Crystal record: PrPtPdGa (P63mc)

PrPtPdGa was modelled from LaPtPdIn (P63mc) by replacing La by Pr, then replacing In by Ga.

Method
PBEsol: plane-wave DFT (VASP), gave the structure
PET-OMat-S: machine-learned potential, relaxed for itself

Computing times, on virtual CPUs of a shared Intel Xeon server
Method | k-points | One run
PBEsol (VASP) | 9×9×4 | 3.6 min on 16 CPUs
PET-OMat-S | n/a | under 1 s on 1 CPU
One run is the wall time to compute the 8-atom cell from scratch, at fixed geometry with those k-points, plus any analysis of its bands, orbitals and charges, which differs between methods.

PBEsol: Without U the 4f levels lie too near the Fermi level. The density of states is a broadened average over interpolated bands, and can be 20% or more from the value at the Fermi level itself. The spins were started parallel, and another order may lie lower.

Structure
The crystal is hexagonal (P63mc). Its primitive cell in JSON:
{"lattice_angstrom": [[4.3679, 0.0, 0.0], [-2.1839, 3.7827, 0.0], [0.0, 0.0, 9.1782]], "species": ["Pd", "Pd", "Ga", "Ga", "Pr", "Pr", "Pt", "Pt"], "fractional": [[0.3333, 0.6667, 0.3284], [0.6667, 0.3333, 0.8284], [0.0, 0.0, 0.2425], [0.0, 0.0, 0.7425], [0.3333, 0.6667, 0.0003], [0.6667, 0.3333, 0.5003], [0.3333, 0.6667, 0.6717], [0.6667, 0.3333, 0.1717]]}

Properties
Formation energy (eV/atom): PBEsol gives −0.869, PET-OMat-S gives −0.903
Spin moment per atom (μB): PBEsol gives 0.55
Volume per atom (Å³): PBEsol gives 18.96, PET-OMat-S gives 20.56
Bulk modulus (GPa): PET-OMat-S gives 95
Density of states at E_F (states/eV per atom): PBEsol gives 2.13

It has no band gap in PBEsol, and the states at the Fermi level are mainly Pr f. r2SCAN-L in the program VASP has no result, as it failed a test of convergence.

Stability
At 0 K, PET-OMat-S finds no imaginary vibration in a supercell of 32 atoms.